Relaxed structures: LaYAl2O6

A uniaxial stress strained LaYAl2O6 along [0001]. Positive strain is tensile. The atoms and the rest of the lattice relaxed, so that the only stress is the imposed one.

LaYAl2O6 (R32), relaxed in PBEsol (GPAW):
{"group": "R32", "cell": {"a": 5.321, "c": 12.875}, "sites": [["Al", "6c", 0, 0, 0.2499], ["La", "3b", 0, 0, 0.5], ["O", "9d", 0, 0.4261, 0], ["O", "9e", 0, 0.5507, 0.5], ["Y", "3a", 0, 0, 0]]}

LaYAl2O6 (R32), -1.2% uniaxial strain along [0001], relaxed in PBEsol (GPAW):
{"group": "R32", "cell": {"a": 5.334, "c": 12.721}, "sites": [["Al", "6c", 0, 0, 0.2498], ["La", "3b", 0, 0, 0.5], ["O", "9d", 0, 0.4258, 0], ["O", "9e", 0, 0.5516, 0.5], ["Y", "3a", 0, 0, 0]]}

LaYAl2O6 (R32), +1.2% uniaxial strain along [0001], relaxed in PBEsol (GPAW):
{"group": "R32", "cell": {"a": 5.309, "c": 13.03}, "sites": [["Al", "6c", 0, 0, 0.2499], ["La", "3b", 0, 0, 0.5], ["O", "9d", 0, 0.4264, 0], ["O", "9e", 0, 0.5498, 0.5], ["Y", "3a", 0, 0, 0]]}

LaYAl2O6 (R32), +2.4% uniaxial strain along [0001], relaxed in PBEsol (GPAW):
{"group": "R32", "cell": {"a": 5.298, "c": 13.184}, "sites": [["Al", "6c", 0, 0, 0.2499], ["La", "3b", 0, 0, 0.5], ["O", "9d", 0, 0.4265, 0], ["O", "9e", 0, 0.549, 0.5], ["Y", "3a", 0, 0, 0]]}

LaYAl2O6 (R32), +2.4% uniaxial strain along [0001], other dimensions held, relaxed in PBEsol (GPAW):
{"group": "R32", "cell": {"a": 5.321, "c": 13.184}, "sites": [["Al", "6c", 0, 0, 0.2498], ["La", "3b", 0, 0, 0.5], ["O", "9d", 0, 0.4256, 0], ["O", "9e", 0, 0.5502, 0.5], ["Y", "3a", 0, 0, 0]]}
